Relaxed structures: HfMoAs4

In HfMoAs4, one As atom in 24 (next to 3 As, 2 Hf and 3 Mo) was replaced by Zn or Sb. All runs used one cell of 36 atoms, in which the atoms and the lattice relaxed.

Zn substituting for As (next to 3 As, 2 Hf and 3 Mo) in HfMoAs4 (Cm), 1 in 24, relaxed in PBEsol:
36
Lattice="0.8445 5.0253 6.8296 0.8445 -5.0253 6.8296 9.3671 0 0.0488" pbc="T T T"
As 3.35 0 0.644
Hf 0.715 0 1.351
As 1.554 -1.661 3.358
As 6.273 0 3.353
As 1.554 1.661 3.358
As 3.981 -1.653 3.766
As 8.671 0 3.772
As 3.981 1.653 3.766
Mo 4.813 -3.344 5.518
Mo 9.443 -1.745 5.523
Mo 4.917 0 5.528
Mo 9.443 1.745 5.523
Mo 4.813 3.344 5.518
Zn 2.208 0 5.651
As 2.132 -3.318 6.051
As 6.844 -1.68 6.095
As 6.844 1.68 6.095
As 2.132 3.318 6.051
As 8.967 0 7.433
As 8.869 -3.377 7.513
As 4.177 -1.649 7.462
As 4.177 1.649 7.462
As 8.869 3.377 7.513
Hf 6.22 -3.351 8.213
Hf 1.555 -1.719 8.162
Hf 6.273 0 8.213
Hf 1.555 1.719 8.162
Hf 6.22 3.351 8.213
As 2.412 0 10.13
As 7.092 -1.677 10.195
As 7.092 1.677 10.195
As 9.508 -1.656 10.56
As 4.834 0 10.551
As 9.508 1.656 10.56
Mo 10.347 0 12.364
As 7.667 0 12.922

Sb substituting for As (next to 3 As, 2 Hf and 3 Mo) in HfMoAs4 (Cm), 1 in 24, relaxed in PBEsol:
36
Lattice="0.8338 5.0485 6.8676 0.8338 -5.0485 6.8676 9.3689 0 0.0343" pbc="T T T"
As 3.355 0 0.632
Hf 0.712 0 1.365
As 1.567 -1.695 3.35
As 6.272 0 3.336
As 1.567 1.695 3.35
As 4.017 -1.692 3.722
As 8.684 0 3.75
As 4.017 1.692 3.722
Mo 4.802 -3.374 5.531
Mo 9.453 -1.729 5.539
Mo 4.889 0 5.509
Mo 9.453 1.729 5.539
Mo 4.802 3.374 5.531
Sb 2.191 0 6
As 2.121 -3.376 6.097
As 6.824 -1.692 6.107
As 6.824 1.692 6.107
As 2.121 3.376 6.097
As 8.868 -3.38 7.524
As 4.195 -1.686 7.489
As 8.87 0 7.494
As 4.195 1.686 7.489
As 8.868 3.38 7.524
Hf 6.229 -3.369 8.228
Hf 1.525 -1.706 8.242
Hf 6.22 0 8.233
Hf 1.525 1.706 8.242
Hf 6.229 3.369 8.228
As 7.066 -1.675 10.227
As 2.382 0 10.212
As 7.066 1.675 10.227
As 9.492 -1.666 10.613
As 4.813 0 10.593
As 9.492 1.666 10.613
Mo 10.315 0 12.423
As 7.641 0 12.969
